Y10NiIn3 (P63/mmc)

The starting structure is that of Y10RuAl3 (P63/mmc), with Ru replaced by Ni, and Al replaced by In.

VASP relaxed the atoms and the lattice in PBE, with PBE PAW potentials (Ni_pv, Y_sv, In_d), a 520 eV cutoff, Gaussian smearing of 0.1 eV and 3×3×3 k-points along the computed cell's own vectors. The spins are collinear and spin–orbit coupling is left out, so no moment has an orbital part. An atom's moment is the part within a sphere round it, so the atoms' moments needn't add up to the cell's.

Computing times, on virtual CPUs of a shared server
Method | k-points | Work | Runs | Total CPU time
PBE (VASP) | 3×3×3 | 1 cell of 28 atoms, relaxed | 3 | 4.2 h
A total includes any relaxation, mostly from another method's geometry, and further runs for band edges, spin states, other properties or references, whose cells and meshes can differ.

The PBE formation energy is against the pure elements, each relaxed by the same method, and has no fitted corrections. In a test on known compounds, such values lay typically 0.05 eV per atom from measured enthalpies, and over 0.18 in one case of ten. It doesn't show whether the crystal is stable against other compounds.

The crystal is hexagonal, P63/mmc (No. 194), with a = 9.806 Å, c = 9.642 Å. These and the sites are of the conventional cell, and the computed one has 28 atoms.

Element | Site | Position | Spin moment in PBE (μB)
Ni | 2c | 1/3, 2/3, 1/4 | 0.00
Y | 12k | 0.2105, 0.4210, 0.0632 | 0.00
Y | 6h | 0.5435, 0.0871, 1/4 | 0.00
Y | 2a | 0, 0, 0 | 0.00
In | 6h | 0.2378, 0.1189, 1/4 | 0.00

Net spin moment of the 28-atom cell: PBE gives 0.00 μB
Formation energy: PBE gives −0.341 eV/atom
Volume: PBE gives 28.68 Å³ per atom

In PBE the state given has no atom with a moment of 0.1 μB or more, and no gap or one of under 0.1 eV. Its spins started with sizes of 1.5 μB on Ni. The crystal was first relaxed from a start with parallel spins, and one other pattern of signs was then tried at that geometry. That ended with much the same moments as the first. An order that wasn't tried may lie lower. The relaxation kept the symmetry of the atoms and their starting spins. Any distortions of under 0.02 Å were then averaged out.